Relaxed structures: In2Ga3AlP6

Hydrostatic pressure was applied to In2Ga3AlP6. The atoms and the lattice relaxed at each pressure.

In2Ga3AlP6 (Cm), unstable to distortion according to a learned potential, relaxed in r2SCAN (VASP):
{"group": "Cm", "cell": {"a": 19.741, "b": 3.652, "c": 7.002, "beta": 103.56}, "sites": [["Al", "2a", 0.3439, 0.5, 0.3655], ["Ga", "2a", 0.0182, 0.5, 0.6793], ["Ga", "2a", 0.1922, 0.5, 0.0183], ["Ga", "2a", 0.3443, 0, 0.8544], ["In", "2a", 0.0171, 0, 0.1559], ["In", "2a", 0.173, 0, 0.5096], ["P", "2a", 0.0701, 0.5, 0.4064], ["P", "2a", 0.0746, 0, 0.8714], ["P", "2a", 0.2403, 0, 0.2398], ["P", "2a", 0.2448, 0.5, 0.7512], ["P", "2a", 0.3871, 0.5, 0.0735], ["P", "2a", 0.3943, 0, 0.5747]]}

In2Ga3AlP6 (Cm), unstable to distortion according to a learned potential, relaxed in PBEsol (VASP):
{"group": "Cm", "cell": {"a": 19.504, "b": 3.6, "c": 7.011, "beta": 103.56}, "sites": [["Al", "2a", 0.3394, 0.5, 0.3603], ["Ga", "2a", 0.0185, 0.5, 0.6788], ["Ga", "2a", 0.1848, 0.5, 0.0095], ["Ga", "2a", 0.3431, 0, 0.8525], ["In", "2a", 0.0176, 0, 0.1573], ["In", "2a", 0.1756, 0, 0.5084], ["P", "2a", 0.0719, 0.5, 0.4097], ["P", "2a", 0.0792, 0, 0.8792], ["P", "2a", 0.2424, 0, 0.2388], ["P", "2a", 0.2463, 0.5, 0.7562], ["P", "2a", 0.3869, 0.5, 0.0739], ["P", "2a", 0.3942, 0, 0.5754]]}

In2Ga3AlP6 (Cm), unstable to distortion according to a learned potential, relaxed in LDA (CP2K):
{"group": "Cm", "cell": {"a": 19.41, "b": 3.577, "c": 6.971, "beta": 103.61}, "sites": [["Al", "2a", 0.3397, 0.5, 0.3599], ["Ga", "2a", 0.0184, 0.5, 0.6789], ["Ga", "2a", 0.1845, 0.5, 0.0102], ["Ga", "2a", 0.3429, 0, 0.8521], ["In", "2a", 0.0177, 0, 0.1569], ["In", "2a", 0.1756, 0, 0.508], ["P", "2a", 0.0719, 0.5, 0.41], ["P", "2a", 0.0793, 0, 0.8791], ["P", "2a", 0.2426, 0, 0.2391], ["P", "2a", 0.2462, 0.5, 0.7569], ["P", "2a", 0.387, 0.5, 0.0738], ["P", "2a", 0.3941, 0, 0.5749]]}

In2Ga3AlP6 (Cm), at 3 GPa, relaxed in r2SCAN (VASP):
{"group": "Cm", "cell": {"a": 19.398, "b": 3.597, "c": 6.936, "beta": 103.46}, "sites": [["Al", "2a", 0.3414, 0.5, 0.3638], ["Ga", "2a", 0.0186, 0.5, 0.6787], ["Ga", "2a", 0.1872, 0.5, 0.0134], ["Ga", "2a", 0.3435, 0, 0.854], ["In", "2a", 0.0173, 0, 0.1559], ["In", "2a", 0.1744, 0, 0.5088], ["P", "2a", 0.0711, 0.5, 0.4066], ["P", "2a", 0.0779, 0, 0.8757], ["P", "2a", 0.2416, 0, 0.2389], ["P", "2a", 0.2454, 0.5, 0.7539], ["P", "2a", 0.387, 0.5, 0.0747], ["P", "2a", 0.3945, 0, 0.5755]]}

In2Ga3AlP6 (Cm), at 3 GPa, relaxed in PBEsol (VASP):
{"group": "Cm", "cell": {"a": 19.251, "b": 3.554, "c": 6.92, "beta": 103.14}, "sites": [["Al", "2a", 0.3383, 0.5, 0.3625], ["Ga", "2a", 0.0186, 0.5, 0.6778], ["Ga", "2a", 0.1834, 0.5, 0.0095], ["Ga", "2a", 0.3427, 0, 0.8537], ["In", "2a", 0.0174, 0, 0.1544], ["In", "2a", 0.1755, 0, 0.5091], ["P", "2a", 0.0722, 0.5, 0.4073], ["P", "2a", 0.081, 0, 0.8781], ["P", "2a", 0.2429, 0, 0.2383], ["P", "2a", 0.2468, 0.5, 0.7565], ["P", "2a", 0.3867, 0.5, 0.0758], ["P", "2a", 0.3946, 0, 0.5769]]}

In2Ga3AlP6 (Cm), at 3 GPa, relaxed in LDA (CP2K):
{"group": "Cm", "cell": {"a": 19.177, "b": 3.531, "c": 6.887, "beta": 103.25}, "sites": [["Al", "2a", 0.3386, 0.5, 0.3617], ["Ga", "2a", 0.0184, 0.5, 0.6779], ["Ga", "2a", 0.1832, 0.5, 0.0101], ["Ga", "2a", 0.3425, 0, 0.8532], ["In", "2a", 0.0176, 0, 0.1541], ["In", "2a", 0.1755, 0, 0.5086], ["P", "2a", 0.0721, 0.5, 0.4079], ["P", "2a", 0.081, 0, 0.878], ["P", "2a", 0.2431, 0, 0.2388], ["P", "2a", 0.2467, 0.5, 0.7575], ["P", "2a", 0.3869, 0.5, 0.0759], ["P", "2a", 0.3945, 0, 0.5763]]}

In2Ga3AlP6 (Cm), at 6 GPa, relaxed in r2SCAN (VASP):
{"group": "Cm", "cell": {"a": 19.173, "b": 3.55, "c": 6.872, "beta": 103.21}, "sites": [["Al", "2a", 0.16, 0, 0.636], ["Ga", "2a", 0.1571, 0.5, 0.1454], ["Ga", "2a", 0.315, 0, 0.9889], ["Ga", "2a", 0.4814, 0, 0.3223], ["In", "2a", 0.3252, 0.5, 0.4911], ["In", "2a", 0.4828, 0.5, 0.8455], ["P", "2a", 0.1053, 0.5, 0.4229], ["P", "2a", 0.113, 0, 0.9237], ["P", "2a", 0.2541, 0, 0.2452], ["P", "2a", 0.2576, 0.5, 0.7613], ["P", "2a", 0.4202, 0.5, 0.1234], ["P", "2a", 0.4285, 0, 0.5944]]}

In2Ga3AlP6 (Cm), at 6 GPa, relaxed in PBEsol (VASP):
{"group": "Cm", "cell": {"a": 19.052, "b": 3.516, "c": 6.829, "beta": 102.74}, "sites": [["Al", "2a", 0.3374, 0.5, 0.3668], ["Ga", "2a", 0.0189, 0.5, 0.6767], ["Ga", "2a", 0.183, 0.5, 0.0107], ["Ga", "2a", 0.3422, 0, 0.8556], ["In", "2a", 0.0168, 0, 0.1498], ["In", "2a", 0.1748, 0, 0.5096], ["P", "2a", 0.0721, 0.5, 0.4032], ["P", "2a", 0.0828, 0, 0.8757], ["P", "2a", 0.2434, 0, 0.2382], ["P", "2a", 0.2472, 0.5, 0.7557], ["P", "2a", 0.3863, 0.5, 0.0787], ["P", "2a", 0.3953, 0, 0.5792]]}

In2Ga3AlP6 (Cm), at 6 GPa, relaxed in LDA (CP2K):
{"group": "Cm", "cell": {"a": 18.988, "b": 3.495, "c": 6.801, "beta": 102.88}, "sites": [["Al", "2a", 0.3377, 0.5, 0.3645], ["Ga", "2a", 0.0185, 0.5, 0.6771], ["Ga", "2a", 0.1825, 0.5, 0.0111], ["Ga", "2a", 0.3421, 0, 0.8544], ["In", "2a", 0.0172, 0, 0.1507], ["In", "2a", 0.1751, 0, 0.5095], ["P", "2a", 0.0721, 0.5, 0.4051], ["P", "2a", 0.0824, 0, 0.8762], ["P", "2a", 0.2435, 0, 0.2387], ["P", "2a", 0.2471, 0.5, 0.7574], ["P", "2a", 0.3867, 0.5, 0.0779], ["P", "2a", 0.3949, 0, 0.5775]]}

In2Ga3AlP6 (Cm), at 9 GPa, relaxed in r2SCAN (VASP):
{"group": "Cm", "cell": {"a": 18.989, "b": 3.514, "c": 6.805, "beta": 102.94}, "sites": [["Al", "2a", 0.1609, 0, 0.6339], ["Ga", "2a", 0.1575, 0.5, 0.144], ["Ga", "2a", 0.316, 0, 0.9892], ["Ga", "2a", 0.4812, 0, 0.3235], ["In", "2a", 0.3254, 0.5, 0.4906], ["In", "2a", 0.4831, 0.5, 0.8485], ["P", "2a", 0.1049, 0.5, 0.4209], ["P", "2a", 0.1132, 0, 0.9216], ["P", "2a", 0.2536, 0, 0.2452], ["P", "2a", 0.2571, 0.5, 0.7612], ["P", "2a", 0.4187, 0.5, 0.1245], ["P", "2a", 0.4285, 0, 0.5969]]}

In2Ga3AlP6 (Cm), at 9 GPa, relaxed in PBEsol (VASP):
{"group": "Cm", "cell": {"a": 18.882, "b": 3.487, "c": 6.729, "beta": 102.28}, "sites": [["Al", "2a", 0.1637, 0, 0.6253], ["Ga", "2a", 0.1582, 0.5, 0.1406], ["Ga", "2a", 0.317, 0, 0.9879], ["Ga", "2a", 0.4805, 0, 0.3251], ["In", "2a", 0.3263, 0.5, 0.4905], ["In", "2a", 0.4843, 0.5, 0.8569], ["P", "2a", 0.1037, 0.5, 0.4169], ["P", "2a", 0.1145, 0, 0.9164], ["P", "2a", 0.2523, 0, 0.2469], ["P", "2a", 0.256, 0.5, 0.7619], ["P", "2a", 0.4153, 0.5, 0.1281], ["P", "2a", 0.4282, 0, 0.6034]]}

In2Ga3AlP6 (Cm), at 9 GPa, relaxed in LDA (CP2K):
{"group": "Cm", "cell": {"a": 18.832, "b": 3.464, "c": 6.713, "beta": 102.47}, "sites": [["Al", "2a", 0.3368, 0.5, 0.3691], ["Ga", "2a", 0.0187, 0.5, 0.6759], ["Ga", "2a", 0.1822, 0.5, 0.0124], ["Ga", "2a", 0.3418, 0, 0.8566], ["In", "2a", 0.0166, 0, 0.1461], ["In", "2a", 0.1744, 0, 0.5103], ["P", "2a", 0.0721, 0.5, 0.4008], ["P", "2a", 0.084, 0, 0.8733], ["P", "2a", 0.2439, 0, 0.2386], ["P", "2a", 0.2476, 0.5, 0.7565], ["P", "2a", 0.3864, 0.5, 0.081], ["P", "2a", 0.3956, 0, 0.5794]]}
